Relaxed structures from a DFT study of interstitial Cl in InAs (F-43m)

They can include metastable forms and reference structures, such as a clean host or a free molecule. Learned potentials proposed many of the starting structures, and made any amorphous part.

A periodic cell (As27ClIn27, net moment 1 μB), relaxed in HSE06:
55
Lattice="9.1235 0 -9.1235 0 9.1235 -9.1235 9.1235 9.1235 0" pbc="T T T"
As 16.606 16.522 -16.718
As 13.662 13.677 -16.647
As 9.819 10.389 -15.915
In 15.162 18.14 -15.235
In 12.02 9.102 -14.972
As 7.907 10.426 -13.99
As 10.634 7.404 -13.577
As 13.648 10.653 -13.639
As 16.686 13.627 -13.645
As 13.67 16.735 -13.62
As 10.707 13.858 -13.524
In 6.386 12.105 -12.465
In 9.158 9.018 -12.122
In 15.169 9.104 -12.135
In 12.157 12.166 -12.108
In 15.187 15.178 -12.14
As 4.825 10.657 -10.915
As 7.624 13.637 -10.711
As 10.573 4.552 -10.627
As 7.543 7.613 -10.627
As 13.665 7.558 -10.626
As 10.632 10.613 -10.644
As 16.675 10.649 -10.612
As 13.628 13.733 -10.585
As 10.576 16.856 -10.516
In 6.019 15.073 -9.178
In 2.982 6.146 -9.064
In 9.113 6.158 -9.132
In 12.163 9.115 -9.122
In 6.029 9.162 -9.105
In 9.122 12.159 -9.14
In 15.153 12.165 -9.113
In 18.006 9.09 -8.986
Cl 2.585 10.405 -8.671
As 7.449 4.737 -7.67
As 10.629 7.626 -7.583
As 7.595 10.646 -7.607
As 13.685 10.612 -7.59
As 10.631 13.657 -7.591
As 4.429 7.742 -7.544
In 3.059 3.038 -6.08
In 5.963 6.218 -6.081
In 12.171 6.156 -6.061
In 9.098 9.142 -6.061
In 6.067 12.123 -6.072
In 9.089 15.128 -6.052
In 9.09 3.621 -6.047
As 4.633 4.517 -4.588
As 10.646 10.643 -4.559
As 7.581 7.623 -4.545
In 3.015 0.034 -2.987
In 3.095 5.957 -2.988
In 9.115 12.121 -3.026
In 9.111 6.21 -2.923
In 3.523 3.415 -0.475

A periodic cell (As27ClIn27, charge -1), relaxed in HSE06:
55
Lattice="9.1235 0 -9.1235 0 9.1235 -9.1235 9.1235 9.1235 0" pbc="T T T"
As 13.693 13.68 -16.829
As 10.646 10.643 -16.725
As 16.726 16.721 -16.726
As 10.642 7.602 -13.685
As 13.683 10.545 -13.681
As 7.604 10.643 -13.685
As 10.543 13.684 -13.68
Cl 13.684 13.692 -13.682
As 16.827 13.683 -13.693
As 13.683 16.842 -13.691
In 6.084 6.1 -12.161
In 12.162 6.09 -12.158
In 9.117 9.118 -12.166
In 6.085 12.165 -12.163
In 12.143 12.149 -12.137
As 10.644 4.558 -10.643
As 7.611 7.604 -10.637
As 13.687 7.603 -10.64
As 4.563 10.642 -10.644
As 10.623 10.613 -10.627
As 16.726 10.643 -10.646
As 7.608 13.676 -10.641
As 10.646 16.72 -10.648
As 13.678 13.685 -10.539
In 6.083 3.042 -9.104
In 3.037 6.083 -9.094
In 9.124 6.081 -9.125
In 0.003 9.122 -9.124
In 6.083 9.118 -9.129
In 12.165 9.12 -9.118
In 9.124 12.154 -9.123
As 7.605 4.559 -7.605
As 4.561 7.604 -7.605
As 10.633 7.606 -7.615
As 7.621 10.614 -7.622
As 13.683 10.644 -7.608
As 10.639 13.676 -7.608
In 6.086 0.033 -6.088
In 3.041 3.042 -6.084
In 9.105 3.041 -6.08
In 0.028 6.08 -6.086
In 6.089 6.089 -6.087
In 12.161 6.097 -6.092
In 3.042 9.105 -6.08
In 9.131 9.12 -6.083
In 6.103 12.142 -6.1
As 4.562 4.564 -4.563
As 7.606 7.604 -4.563
As 10.642 10.644 -4.565
In 3.038 0.031 -3.04
In 0.021 3.043 -3.043
In 9.097 6.081 -3.039
In 6.085 9.103 -3.04
In 3.044 3.04 -0.019
In 6.09 6.08 -0.025

A periodic cell (As27ClIn27, net moment 1 μB), relaxed in HSE06:
55
Lattice="9.1235 0 -9.1235 0 9.1235 -9.1235 9.1235 9.1235 0" pbc="T T T"
As 13.702 13.676 -16.821
As 10.651 10.638 -16.722
As 16.725 16.721 -16.727
As 10.64 7.594 -13.683
As 13.686 10.539 -13.683
As 7.612 10.644 -13.682
As 10.559 13.677 -13.669
Cl 13.688 13.699 -13.682
As 16.813 13.676 -13.704
As 13.683 16.858 -13.69
In 6.075 6.124 -12.163
In 12.161 6.088 -12.158
In 9.115 9.117 -12.165
In 12.142 12.128 -12.131
As 10.642 4.554 -10.643
As 7.611 7.597 -10.636
As 13.685 7.597 -10.641
As 4.565 10.641 -10.639
As 10.622 10.6 -10.626
As 16.722 10.64 -10.648
As 7.61 13.666 -10.642
As 10.645 16.722 -10.647
As 13.668 13.677 -10.547
In 9.125 0.012 -9.123
In 6.083 3.05 -9.106
In 3.028 6.093 -9.094
In 9.124 6.078 -9.124
In 6.081 9.117 -9.132
In 12.165 9.117 -9.116
In 9.124 12.145 -9.124
As 7.608 4.553 -7.603
As 4.562 7.596 -7.606
As 10.633 7.599 -7.615
As 7.622 10.6 -7.625
As 13.68 10.643 -7.613
As 10.637 13.665 -7.607
In 6.091 0.052 -6.091
In 3.045 3.047 -6.081
In 9.115 3.048 -6.08
In 0.026 6.092 -6.092
In 6.09 6.087 -6.088
In 12.17 6.121 -6.087
In 3.042 9.103 -6.08
In 9.132 9.117 -6.083
In 6.107 12.126 -6.111
As 4.563 4.561 -4.562
As 7.607 7.597 -4.565
As 10.634 10.646 -4.57
In 3.031 0.052 -3.037
In 6.082 3.043 -3.042
In 0.013 3.051 -3.043
In 9.099 6.092 -3.033
In 6.086 9.103 -3.038
In 3.043 3.047 -0.016
In 6.095 6.09 -0.028

A periodic cell (As27ClIn27, charge +1), relaxed in DD-RSH-CAM:
55
Lattice="9.1235 0 -9.1235 0 9.1235 -9.1235 9.1235 9.1235 0" pbc="T T T"
As 17.016 16.575 -17.014
As 13.702 13.679 -16.683
As 10.741 10.762 -16.629
In 15.495 18.167 -15.492
In 9.148 12.241 -15.14
As 13.94 16.718 -13.944
As 7.64 10.583 -13.764
As 10.66 7.557 -13.703
As 13.662 10.658 -13.66
As 16.691 13.678 -13.695
As 10.619 13.756 -13.6
In 6.067 6.094 -12.155
In 9.149 9.099 -12.2
In 6.084 12.056 -12.221
In 12.141 12.18 -12.136
Cl 11.74 16.441 -11.74
As 10.662 4.57 -10.657
As 7.635 7.576 -10.673
As 13.708 7.558 -10.659
As 10.658 10.592 -10.655
As 16.635 10.766 -10.745
As 4.591 10.62 -10.602
As 7.506 13.483 -10.608
As 13.598 13.766 -10.622
As 9.998 16.4 -10.005
In 15.14 12.244 -9.157
In 6.067 15.129 -9.151
In 9.144 0.45 -9.143
In 12.202 3.099 -9.137
In 9.124 6.062 -9.124
In 6.1 9.036 -9.139
In 12.203 9.096 -9.146
In 9.111 12.042 -9.111
In 2.963 5.97 -8.893
As 7.609 4.539 -7.613
As 4.553 7.577 -7.583
As 10.673 7.573 -7.636
As 7.579 10.552 -7.58
As 13.771 10.581 -7.646
As 10.611 13.48 -7.508
In 6.084 6.035 -6.087
In 12.151 6.089 -6.063
In 9.138 9.032 -6.102
In 3.061 9.098 -6.055
In 12.227 12.05 -6.087
In 6.088 12.113 -6.08
In 9.158 15.126 -6.064
As 4.574 4.493 -4.576
As 7.58 7.574 -4.556
As 10.604 10.615 -4.596
In 3.499 0.337 -3.497
In 0.027 3.099 -3.076
In 3.073 6.051 -3.069
In 6.062 9.098 -3.058
In 8.894 5.964 -2.969

A periodic cell (As27ClIn27, net moment 1 μB), relaxed in DD-RSH-CAM:
55
Lattice="9.1235 0 -9.1235 0 9.1235 -9.1235 9.1235 9.1235 0" pbc="T T T"
As 16.601 16.517 -16.724
As 13.651 13.67 -16.638
As 9.824 10.403 -15.921
In 15.164 18.138 -15.234
In 12.015 9.107 -14.975
As 7.919 10.426 -14.002
As 10.64 7.398 -13.572
As 13.65 10.651 -13.642
As 16.689 13.627 -13.647
As 13.67 16.738 -13.615
As 10.712 13.861 -13.517
In 6.396 12.099 -12.475
In 9.156 9.016 -12.123
In 15.17 9.103 -12.135
In 12.16 12.163 -12.108
In 15.188 15.176 -12.14
As 4.831 10.654 -10.921
As 7.619 13.635 -10.715
As 10.564 4.546 -10.616
As 7.538 7.616 -10.626
As 13.664 7.559 -10.626
As 10.63 10.612 -10.646
As 16.678 10.648 -10.614
As 13.627 13.735 -10.584
As 10.575 16.86 -10.511
In 6.009 15.062 -9.179
In 2.982 6.147 -9.064
In 9.109 6.16 -9.132
In 12.163 9.117 -9.123
In 6.023 9.162 -9.104
In 9.121 12.161 -9.142
In 15.153 12.162 -9.116
In 18.009 9.094 -8.982
Cl 2.59 10.408 -8.676
As 7.441 4.74 -7.675
As 10.629 7.627 -7.584
As 7.595 10.645 -7.609
As 13.687 10.612 -7.587
As 10.631 13.657 -7.591
As 4.424 7.746 -7.542
In 3.061 3.04 -6.078
In 5.959 6.219 -6.082
In 12.172 6.158 -6.057
In 9.097 9.142 -6.061
In 6.068 12.122 -6.071
In 9.089 15.132 -6.052
In 9.089 3.634 -6.045
As 4.638 4.514 -4.584
As 10.648 10.642 -4.56
As 7.581 7.62 -4.545
In 3.014 0.035 -2.982
In 3.096 5.944 -2.977
In 9.116 12.119 -3.027
In 9.111 6.211 -2.919
In 3.528 3.415 -0.482

A periodic cell (As27ClIn27, charge -1), relaxed in DD-RSH-CAM:
55
Lattice="9.1235 0 -9.1235 0 9.1235 -9.1235 9.1235 9.1235 0" pbc="T T T"
As 13.693 13.68 -16.829
As 10.646 10.643 -16.725
As 16.726 16.721 -16.726
As 10.642 7.602 -13.685
As 13.683 10.545 -13.681
As 7.604 10.643 -13.685
As 10.543 13.684 -13.68
Cl 13.684 13.692 -13.682
As 16.827 13.683 -13.693
As 13.683 16.842 -13.691
In 6.084 6.1 -12.161
In 12.162 6.09 -12.158
In 9.117 9.118 -12.166
In 6.085 12.165 -12.163
In 12.143 12.149 -12.137
As 10.644 4.558 -10.643
As 7.611 7.604 -10.637
As 13.687 7.603 -10.64
As 4.563 10.642 -10.644
As 10.623 10.613 -10.627
As 16.726 10.643 -10.646
As 7.608 13.676 -10.641
As 10.646 16.72 -10.648
As 13.678 13.685 -10.539
In 6.083 3.042 -9.104
In 3.037 6.083 -9.094
In 9.124 6.081 -9.125
In 0.003 9.122 -9.124
In 6.083 9.118 -9.129
In 12.165 9.12 -9.118
In 9.124 12.154 -9.123
As 7.605 4.559 -7.605
As 4.561 7.604 -7.605
As 10.633 7.606 -7.615
As 7.621 10.614 -7.622
As 13.683 10.644 -7.608
As 10.639 13.676 -7.608
In 6.086 0.033 -6.088
In 3.041 3.042 -6.084
In 9.105 3.041 -6.08
In 0.028 6.08 -6.086
In 6.089 6.089 -6.087
In 12.161 6.097 -6.092
In 3.042 9.105 -6.08
In 9.131 9.12 -6.083
In 6.103 12.142 -6.1
As 4.562 4.564 -4.563
As 7.606 7.604 -4.563
As 10.642 10.644 -4.565
In 3.038 0.031 -3.04
In 0.021 3.043 -3.043
In 9.097 6.081 -3.039
In 6.085 9.103 -3.04
In 3.044 3.04 -0.019
In 6.09 6.08 -0.025

A periodic cell (As27ClIn27, net moment 1 μB), relaxed in DD-RSH-CAM:
55
Lattice="9.1235 0 -9.1235 0 9.1235 -9.1235 9.1235 9.1235 0" pbc="T T T"
As 13.702 13.676 -16.821
As 10.651 10.638 -16.722
As 16.725 16.721 -16.727
As 10.64 7.594 -13.683
As 13.686 10.539 -13.683
As 7.612 10.644 -13.682
As 10.559 13.677 -13.669
Cl 13.688 13.699 -13.682
As 16.813 13.676 -13.704
As 13.683 16.858 -13.69
In 6.075 6.124 -12.163
In 12.161 6.088 -12.158
In 9.115 9.117 -12.165
In 12.142 12.128 -12.131
As 10.642 4.554 -10.643
As 7.611 7.597 -10.636
As 13.685 7.597 -10.641
As 4.565 10.641 -10.639
As 10.622 10.6 -10.626
As 16.722 10.64 -10.648
As 7.61 13.666 -10.642
As 10.645 16.722 -10.647
As 13.668 13.677 -10.547
In 9.125 0.012 -9.123
In 6.083 3.05 -9.106
In 3.028 6.093 -9.094
In 9.124 6.078 -9.124
In 6.081 9.117 -9.132
In 12.165 9.117 -9.116
In 9.124 12.145 -9.124
As 7.608 4.553 -7.603
As 4.562 7.596 -7.606
As 10.633 7.599 -7.615
As 7.622 10.6 -7.625
As 13.68 10.643 -7.613
As 10.637 13.665 -7.607
In 6.091 0.052 -6.091
In 3.045 3.047 -6.081
In 9.115 3.048 -6.08
In 0.026 6.092 -6.092
In 6.09 6.087 -6.088
In 12.17 6.121 -6.087
In 3.042 9.103 -6.08
In 9.132 9.117 -6.083
In 6.107 12.126 -6.111
As 4.563 4.561 -4.562
As 7.607 7.597 -4.565
As 10.634 10.646 -4.57
In 3.031 0.052 -3.037
In 6.082 3.043 -3.042
In 0.013 3.051 -3.043
In 9.099 6.092 -3.033
In 6.086 9.103 -3.038
In 3.043 3.047 -0.016
In 6.095 6.09 -0.028
